Relaxed structures: Li3ZnSn

A uniaxial stress strained Li3ZnSn along [0001]. Positive strain is tensile. The atoms and the rest of the lattice relaxed, so that the only stress is the imposed one.

Li3ZnSn (R3m), +1.2% uniaxial strain along [0001], relaxed in PBE (Quantum ESPRESSO):
{"group": "R3m", "cell": {"a": 4.556, "c": 14.374}, "sites": [["Li", "3a", 0, 0, 0.0037], ["Li", "3a", 0, 0, 0.399], ["Li", "3a", 0, 0, 0.5921], ["Sn", "3a", 0, 0, 0.7994], ["Zn", "3a", 0, 0, 0.2058]]}

Li3ZnSn (R3m), +2.4% uniaxial strain along [0001], relaxed in PBE (Quantum ESPRESSO):
{"group": "R3m", "cell": {"a": 4.553, "c": 14.544}, "sites": [["Li", "3a", 0, 0, 0.0036], ["Li", "3a", 0, 0, 0.3991], ["Li", "3a", 0, 0, 0.5919], ["Sn", "3a", 0, 0, 0.7999], ["Zn", "3a", 0, 0, 0.2055]]}

Li3ZnSn (R3m), +3.6% uniaxial strain along [0001], relaxed in PBE (Quantum ESPRESSO):
{"group": "R3m", "cell": {"a": 4.55, "c": 14.714}, "sites": [["Li", "3a", 0, 0, 0.0035], ["Li", "3a", 0, 0, 0.3993], ["Li", "3a", 0, 0, 0.5916], ["Sn", "3a", 0, 0, 0.8004], ["Zn", "3a", 0, 0, 0.2053]]}

Li3ZnSn (R3m), +3.6% uniaxial strain along [0001], other dimensions held, relaxed in PBE (Quantum ESPRESSO):
{"group": "R3m", "cell": {"a": 4.559, "c": 14.714}, "sites": [["Li", "3a", 0, 0, 0.0035], ["Li", "3a", 0, 0, 0.3993], ["Li", "3a", 0, 0, 0.5916], ["Sn", "3a", 0, 0, 0.8003], ["Zn", "3a", 0, 0, 0.2053]]}
